Magnetic moments of W4Ni2C (Fd-3m)

The starting structure is Materials Project mp-974038.

Method
VASP relaxed the atoms and the lattice in PBE, with PBE PAW potentials (C, Ni_pv, W_sv), a 520 eV cutoff, Gaussian smearing of 0.1 eV and 4×4×4 k-points along the computed cell's own vectors. The spins are collinear and spin–orbit coupling is left out, so no moment has an orbital part. An atom's moment is the part within a sphere round it, so the atoms' moments needn't add up to the cell's.

Computing times, on virtual CPUs of a shared server
Method | k-points | Work | Runs | Total CPU time
PBE (VASP) | 4×4×4 | 1 cell of 28 atoms, relaxed | 4 | 3 h
A total includes any relaxation, mostly from another method's geometry, and further runs for band edges, spin states, other properties or references, whose cells and meshes can differ.

The PBE formation energy is against the pure elements, each relaxed by the same method, and has no fitted corrections. In a test on known compounds, such values lay typically 0.05 eV per atom from measured enthalpies, and over 0.18 in one case of ten. It doesn't show whether the crystal is stable against other compounds.

Structure
The crystal is cubic (Fd-3m). Its 28-atom cell in JSON:
{"lattice_angstrom": [[0.0, 5.6579, 5.6579], [5.6579, 0.0, 5.6579], [5.6579, 5.6579, 0.0]], "species": ["C", "C", "C", "C", "Ni", "Ni", "Ni", "Ni", "Ni", "Ni", "Ni", "Ni", "W", "W", "W", "W", "W", "W", "W", "W", "W", "W", "W", "W", "W", "W", "W", "W"], "fractional": [[0.625, 0.625, 0.625], [0.625, 0.625, 0.125], [0.125, 0.625, 0.625], [0.625, 0.125, 0.625], [0.3336, 0.3336, 0.3336], [0.3336, 0.3336, 0.9992], [0.9992, 0.3336, 0.3336], [0.3336, 0.9992, 0.3336], [0.9164, 0.9164, 0.9164], [0.9164, 0.9164, 0.2508], [0.9164, 0.2508, 0.9164], [0.2508, 0.9164, 0.9164], [0.9413, 0.5587, 0.5587], [0.5587, 0.9413, 0.9413], [0.5587, 0.9413, 0.5587], [0.5587, 0.5587, 0.9413], [0.9413, 0.5587, 0.9413], [0.9413, 0.9413, 0.5587], [0.6913, 0.3087, 0.6913], [0.3087, 0.6913, 0.3087], [0.3087, 0.6913, 0.6913], [0.6913, 0.6913, 0.3087], [0.6913, 0.3087, 0.3087], [0.3087, 0.3087, 0.6913], [0.125, 0.125, 0.125], [0.125, 0.125, 0.625], [0.625, 0.125, 0.125], [0.125, 0.625, 0.125]]}

Spin moments in μB, in the same order of atoms:
PBE: 0.00 0.00 0.00 0.00 0.00 0.00 0.00 0.00 0.00 0.00 0.00 0.00 0.00 0.00 0.00 0.00 0.00 0.00 0.00 0.00 0.00 0.00 0.00 0.00 0.00 0.00 0.00 0.00

Results
Net spin moment of the 28-atom cell: PBE gives 0.00 μB
Formation energy: PBE gives −0.089 eV/atom
Volume: PBE gives 12.94 Å³ per atom

In PBE the state given has no atom with a moment of 0.1 μB or more, and no gap or one of under 0.1 eV. Its spins started with sizes of 1.5 μB on Ni. The crystal was first relaxed from a start with parallel spins, and two other patterns of signs were then tried at that geometry. Both ended with much the same moments as the first. An order that wasn't tried may lie lower. The relaxation kept the symmetry of the atoms and their starting spins. Any distortions of under 0.02 Å were then averaged out.